Relaxed structures: YbHg

Films of YbHg with (110) faces were cut to different thicknesses. Each has the bulk's composition, and bare surfaces. The in-plane lattice was held at the bulk's, and all atoms relaxed.

YbHg (Pm-3m), relaxed in r2SCAN:
{"group": "Pm-3m", "cell": {"a": 3.702}, "sites": [["Hg", "1b", 0.5, 0.5, 0.5], ["Yb", "1a", 0, 0, 0]]}

The (110) surface of YbHg (Pm-3m), 7.8 Å film, relaxed in r2SCAN:
6
Lattice="3.7023 0 0 0 5.2358 0 0 0 18.1834" pbc="T T F"
Hg 1.851 0 6.547
Yb 0 2.618 6.473
Yb 0 0 9.092
Hg 1.851 2.618 9.092
Hg 1.851 0 11.636
Yb 0 2.618 11.711

The (110) surface of YbHg (Pm-3m), 7.8 Å film, relaxed in PBEsol:
6
Lattice="3.6652 0 0 0 5.1834 0 0 0 18.1834" pbc="T T F"
Yb 0 2.592 6.497
Hg 1.833 0 6.576
Yb 0 0 9.092
Hg 1.833 2.592 9.092
Hg 1.833 0 11.608
Yb 0 2.592 11.687

The (110) surface of YbHg (Pm-3m), 10.4 Å film, relaxed in r2SCAN:
8
Lattice="3.7023 0 0 0 5.2358 0 0 0 20.775" pbc="T T F"
Hg 1.851 0 6.533
Yb 0 2.618 6.456
Hg 1.851 2.618 9.031
Yb 0 0 9.079
Hg 1.851 0 11.744
Yb 0 2.618 11.696
Hg 1.851 2.618 14.243
Yb 0 0 14.319

The (110) surface of YbHg (Pm-3m), 10.4 Å film, relaxed in PBEsol:
8
Lattice="3.6652 0 0 0 5.1834 0 0 0 20.775" pbc="T T F"
Yb 0 2.592 6.498
Hg 1.833 0 6.581
Yb 0 0 9.093
Hg 1.833 2.592 9.051
Hg 1.833 0 11.724
Yb 0 2.592 11.682
Hg 1.833 2.592 14.194
Yb 0 0 14.277

The (110) surface of YbHg (Pm-3m), 13.0 Å film, relaxed in r2SCAN:
10
Lattice="3.7023 0 0 0 5.2358 0 0 0 23.3667" pbc="T T F"
Hg 1.851 0 6.545
Yb 0 2.618 6.457
Hg 1.851 2.618 9.042
Yb 0 0 9.083
Hg 1.851 0 11.683
Yb 0 2.618 11.683
Yb 0 0 14.283
Hg 1.851 2.618 14.325
Hg 1.851 0 16.822
Yb 0 2.618 16.91

The (110) surface of YbHg (Pm-3m), 13.0 Å film, relaxed in PBEsol:
10
Lattice="3.6652 0 0 0 5.1834 0 0 0 23.3667" pbc="T T F"
Yb 0 2.592 6.509
Hg 1.833 0 6.605
Yb 0 0 9.113
Hg 1.833 2.592 9.071
Hg 1.833 0 11.683
Yb 0 2.592 11.683
Yb 0 0 14.254
Hg 1.833 2.592 14.295
Hg 1.833 0 16.762
Yb 0 2.592 16.858

The (110) surface of YbHg (Pm-3m), 15.6 Å film, relaxed in r2SCAN:
12
Lattice="3.7023 0 0 0 5.2358 0 0 0 25.9584" pbc="T T F"
Yb 0 2.618 6.434
Hg 1.851 0 6.526
Hg 1.851 2.618 9.031
Yb 0 0 9.065
Hg 1.851 0 11.677
Yb 0 2.618 11.674
Yb 0 0 14.285
Hg 1.851 2.618 14.282
Hg 1.851 0 16.927
Yb 0 2.618 16.893
Hg 1.851 2.618 19.433
Yb 0 0 19.524

The (110) surface of YbHg (Pm-3m), 15.6 Å film, relaxed in PBEsol:
12
Lattice="3.6652 0 0 0 5.1834 0 0 0 25.9584" pbc="T T F"
Yb 0 2.592 6.497
Hg 1.833 0 6.602
Yb 0 0 9.108
Hg 1.833 2.592 9.071
Hg 1.833 0 11.691
Yb 0 2.592 11.688
Yb 0 0 14.27
Hg 1.833 2.592 14.267
Hg 1.833 0 16.887
Yb 0 2.592 16.85
Hg 1.833 2.592 19.357
Yb 0 0 19.461
